Crystal record: Au2HgSnTe4 (I-42m)

This crystal was derived from Cu2HgSiTe4 (I-42m) by replacing Cu by Au, then replacing Si by Sn.

Method
Our DFT code relaxed the cell in r2SCAN, with our DFT code's soft PAW datasets, plane waves to 500 eV, Gaussian smearing of 0.1 eV. A copy was also relaxed with the hybrid HSE06 (our DFT code), PBEsol (our DFT code) and the machine-learned potential PET-MAD-S 1.6.

Computing times, on virtual CPUs of a shared AMD EPYC server
Method | k-points | One run
r2SCAN (our DFT code) | 8×8×8 | 3.5 min on 1 CPU
PBEsol (our DFT code) | 8×8×8 | 2.3 min on 1 CPU
TPSS (VASP) | 8×8×8 | not given
MVS (VASP) | 8×8×8 | not given
HSE03 (VASP) | 4×4×4 | not given
HSE06 (our DFT code) | 8×8×8 | 91 s on 16 CPUs
PET-MAD-S 1.6 | n/a | under 1 s on 1 CPU
One run is the wall time to compute the 8-atom cell from scratch, at fixed geometry with those k-points, plus any analysis of its bands, orbitals and charges, which differs between methods.

HSE06 tends to make a metal's bands too wide and its moments too large, so a GGA is often nearer to measurement. The density of states is a broadened average over interpolated bands, and can be 20% or more from the value at the Fermi level itself.

Properties
Property | r2SCAN | HSE06 | PBEsol | PET-MAD-S 1.6
Formation energy (eV/atom) | −0.121 | −0.178 | −0.068 | −0.120
Volume per atom (Å³) | 33.33 | 33.21 | 32.55 | 33.36
Bulk modulus (GPa) | n/a | n/a | 51 | n/a
Density of states at E_F (states/eV per atom) | 0.10 | 0.03 | 0.17 | n/a
Shear modulus (GPa) | n/a | n/a | 14 | n/a
Debye temperature from elasticity (K) | n/a | n/a | 140 | n/a
Highest phonon at Γ (cm⁻¹) | 173 | n/a | 169 | 169

It has no band gap in r2SCAN. It has none in HSE06 either.

Stability
At 0 K, r2SCAN finds no imaginary vibration at the zone centre, though local-orbital optB88-vdW in the program SIESTA finds a vibration that is very soft or unstable.

Structure
Tetragonal, I-42m (No. 121), with a = 6.470 Å, c = 12.738 Å
Sn 2b (0, 0, 1/2)
Au 4d (0, 1/2, 1/4)
Te 8i (0.253, 0.253, 0.1333)
Hg 2a (0, 0, 0)